Tetragonal Rh4CoNi4 from first principles

The starting structure is a calculated one from the Alexandria database (agm006025060).

Method
We optimised the atoms and lattice with plane-wave PBEsol in Quantum ESPRESSO, keeping the symmetry. We then ran r2SCAN (VASP) and TM (VASP) on the result. For comparison we relaxed it with the machine-learned potential PET-OMat-S.

Computing times, on virtual CPUs of a shared Intel Xeon server
Method | k-points | One run
PBEsol (Quantum ESPRESSO) | 9×9×9 | 9.3 min on 16 CPUs
r2SCAN (VASP) | 9×9×9 | not given
TM (VASP) | 9×9×9 | not given
PET-OMat-S | n/a | under 1 s on 1 CPU
PBEsol+DMFT (w2dynamics) | 10×10×10 | not given
One run is the wall time to compute the 9-atom cell from scratch, at fixed geometry with those k-points, plus any analysis of its bands, orbitals and charges, which differs between methods. DMFT's k-points and times are for primitive cells, which can have fewer atoms, and one run covers its bands and all the iterations of its loop.

TM is Tao and Mo's meta-GGA, which comes from an expansion of the density matrix. The density of states is a broadened average over interpolated bands, and can be 20% or more from the value at the Fermi level itself. The spins were started parallel, and another order may lie lower.

Structure
The crystal is tetragonal, I4/mmm (No. 139), with a = 7.622 Å, c = 3.659 Å. Its sites are Co 2a (0, 0, 0); Ni 8h (0.337, 0.337, 0); Rh 8i (0, 0.325, 0).

Properties
Property | Method and value
Formation energy (eV/atom) | PBEsol gives 0.095, PET-OMat-S gives 0.036
Spin moment per atom (μB) | PBEsol gives 0.00, r2SCAN gives 0.90, TM gives 0.68
Volume per atom (Å³) | PBEsol gives 11.81, PET-OMat-S gives 12.36
Bulk modulus (GPa) | PET-OMat-S gives 197
Density of states at E_F (states/eV per atom) | PBEsol gives 2.23, r2SCAN gives 1.05, TM gives 1.18

It has no band gap in PBEsol, and the states at the Fermi level are mainly Ni d, Rh d and Co d. In VASP, PBEsol converged to another spin state. Dynamical mean-field theory (PBEsol+DMFT in w2dynamics; U = 7.3 eV and J = 0.88 eV on Co d; U = 8.5 eV and J = 0.93 eV on Ni d; U = 4.5 eV and J = 0.67 eV on Rh d) describes the paramagnet at 600 K. Such results depend on U and J. The paramagnet is a metal whose quasiparticles are damped, so its mass enhancement is rough. It has a mass enhancement of 1.8 and unscreened d moments of up to 1.1 μB.

Stability
At 0 K, PET-OMat-S finds no imaginary vibration in a supercell of 72 atoms. In PBEsol it is unstable against its elements.